Relaxed structures: HfTi2N3

In HfTi2N3, every Hf atom was replaced by Zr or Mo. Each began in the structure of HfTi2N3, and the atoms and the lattice relaxed within its symmetry.

MoTi2N3 (P-3m1), held on the lattice of HfTi2N3, relaxed in PBE (VASP):
{"group": "P-3m1", "cell": {"a": 3.092, "c": 7.492}, "sites": [["Mo", "1a", 0, 0, 0], ["N", "1b", 0, 0, 0.5], ["N", "2d", "1/3", "2/3", 0.175], ["Ti", "2d", "1/3", "2/3", 0.6645]]}
